Relaxed structures: Sn2SiGe7C10

Shear strain was applied to Sn2SiGe7C10 between [100] and [001]. The strain is the decrease of the right angle between them, in hundredths of a radian. Indices refer to the conventional cell of the ordered crystal (C2). On the tetragonal axes of the simpler crystal in which Ge and Si aren't told apart, [001] is of the type <110> and [100] is of the type <110>. Only the atoms relaxed in the strained cells.

Sn2SiGe7C10 (C2), relaxed in PBE (GPAW):
{"group": "C2", "cell": {"a": 4.679, "b": 23.516, "c": 4.679, "beta": 90.0}, "sites": [["C", "4c", 0.2414, 0.8443, 0.2414], ["C", "4c", 0.2415, 0.7521, 0.7585], ["C", "4c", 0.2486, 0.4414, 0.2516], ["C", "4c", 0.2487, 0.1544, 0.7485], ["C", "4c", 0.2498, 0.0577, 0.2491], ["Ge", "2a", 0, 0.2031, 0], ["Ge", "2a", 0, 0.3935, 0], ["Ge", "2a", 0, 0.6058, 0], ["Ge", "2b", 0, 0.1054, 0.5], ["Ge", "2b", 0, 0.2982, 0.5], ["Ge", "2b", 0, 0.7031, 0.5], ["Ge", "2b", 0, 0.8935, 0.5], ["Si", "2a", 0, 0.7982, 0], ["Sn", "2a", 0, 0.9993, 0], ["Sn", "2b", 0, 0.4999, 0.5]]}

Sn2SiGe7C10 (C2), +0.75% shear strain between [100] and [001], relaxed in PBE (GPAW):
{"group": "C2", "cell": {"a": 4.679, "b": 23.516, "c": 4.679, "beta": 90.43}, "sites": [["C", "4c", 0.2413, 0.1557, 0.7587], ["C", "4c", 0.2416, 0.248, 0.2415], ["C", "4c", 0.2485, 0.5587, 0.7483], ["C", "4c", 0.2488, 0.8457, 0.2515], ["C", "4c", 0.2498, 0.9424, 0.7509], ["Ge", "2a", 0, 0.3941, 0], ["Ge", "2a", 0, 0.6065, 0], ["Ge", "2a", 0, 0.7969, 0], ["Ge", "2b", 0, 0.1065, 0.5], ["Ge", "2b", 0, 0.2968, 0.5], ["Ge", "2b", 0, 0.7017, 0.5], ["Ge", "2b", 0, 0.8945, 0.5], ["Si", "2a", 0, 0.2017, 0], ["Sn", "2a", 0, 0.0006, 0], ["Sn", "2b", 0, 0.5, 0.5]]}

Sn2SiGe7C10 (C2), +1.5% shear strain between [100] and [001], relaxed in PBE (GPAW):
{"group": "C2", "cell": {"a": 4.68, "b": 23.516, "c": 4.679, "beta": 90.86}, "sites": [["C", "4c", 0.2413, 0.1558, 0.7587], ["C", "4c", 0.2416, 0.248, 0.2416], ["C", "4c", 0.2485, 0.5587, 0.7483], ["C", "4c", 0.2488, 0.8457, 0.2515], ["C", "4c", 0.2498, 0.9425, 0.7509], ["Ge", "2a", 0, 0.394, 0], ["Ge", "2a", 0, 0.6064, 0], ["Ge", "2a", 0, 0.7968, 0], ["Ge", "2b", 0, 0.1064, 0.5], ["Ge", "2b", 0, 0.2967, 0.5], ["Ge", "2b", 0, 0.7016, 0.5], ["Ge", "2b", 0, 0.8944, 0.5], ["Si", "2a", 0, 0.2017, 0], ["Sn", "2a", 0, 0.0005, 0], ["Sn", "2b", 0, 0.4999, 0.5]]}

Sn2SiGe7C10 (C2), +2.25% shear strain between [100] and [001], relaxed in PBE (GPAW):
{"group": "C2", "cell": {"a": 4.68, "b": 23.516, "c": 4.68, "beta": 91.29}, "sites": [["C", "4c", 0.2412, 0.1559, 0.7588], ["C", "4c", 0.2417, 0.2481, 0.2416], ["C", "4c", 0.2485, 0.5588, 0.7483], ["C", "4c", 0.2488, 0.8458, 0.2515], ["C", "4c", 0.2498, 0.9426, 0.7509], ["Ge", "2a", 0, 0.394, 0], ["Ge", "2a", 0, 0.6063, 0], ["Ge", "2a", 0, 0.7967, 0], ["Ge", "2b", 0, 0.1063, 0.5], ["Ge", "2b", 0, 0.2967, 0.5], ["Ge", "2b", 0, 0.7015, 0.5], ["Ge", "2b", 0, 0.8943, 0.5], ["Si", "2a", 0, 0.2017, 0], ["Sn", "2a", 0, 0.0004, 0], ["Sn", "2b", 0, 0.4997, 0.5]]}
